Mg2Cd2HgS5 (Imm2)

This crystal was built from Mg2Cd2HgTe5 (Imm2; itself made from CdTe by substitution) by replacing Te by S.

The geometry is from r2SCAN (our DFT code, 500 eV cutoff) under symmetry constraints. Single-point runs followed with the hybrid HSE06 (VASP). Values from PBEsol (our DFT code) and the machine-learned potential MACE-MPA-0 follow a separate relaxation.

Computing times, on virtual CPUs of a shared AMD EPYC server
Method | k-points | One run
r2SCAN (our DFT code) | 6×6×6 | 2.2 min on 1 CPU
PBEsol (our DFT code) | 6×6×6 | 85 s on 1 CPU
HSE06 (VASP) | 4×4×4 | not given
MACE-MPA-0 | n/a | under 1 s on 1 CPU
One run is the wall time to compute the 10-atom cell from scratch, at fixed geometry with those k-points, plus any analysis of its bands, orbitals and charges, which differs between methods.

Spin-orbit coupling is left out of the properties listed below, though the crystal holds Hg. The formation energy's elemental references include the S8 molecule.

Property | r2SCAN | HSE06 | PBEsol | MACE-MPA-0
Band gap (eV) | 1.94 | 2.52 | 1.44 | n/a
Formation energy (eV/atom) | −1.039 | n/a | −0.864 | −0.852
Volume per atom (Å³) | 24.36 | n/a | 23.91 | 25.13
Mean static permittivity | 9.4 | n/a | 9.7 | n/a
Bulk modulus (GPa) | n/a | n/a | 59 | 52
Harmonic-mean electron mass (m_e) | 0.211 | n/a | 0.171 | n/a

In r2SCAN the gap is direct; the valence edge is mainly S p.

At 0 K, r2SCAN finds no imaginary vibration at the zone centre.

The crystal is orthorhombic (Imm2). Its primitive cell in extended XYZ format, in Å:
10
Lattice="0 0 4.114 -5.765 0 0 -2.8825 -10.2699 -2.057" pbc="T T T"
Mg -2.89 -2.036 2.057
Mg -5.772 -8.233 0
Cd -5.764 -4.1 0
Cd -2.881 -6.169 2.057
S -1.489 -4.041 2.057
S -4.23 -2.07 0
S -1.529 0 2.057
S -7.113 -8.2 2.057
S -4.371 -6.229 0
Hg -5.757 0 0

Mg has 4 S at 2.45 to 2.46 Å; Cd has 4 S at 2.54 Å; Hg has 4 S at 2.57 Å.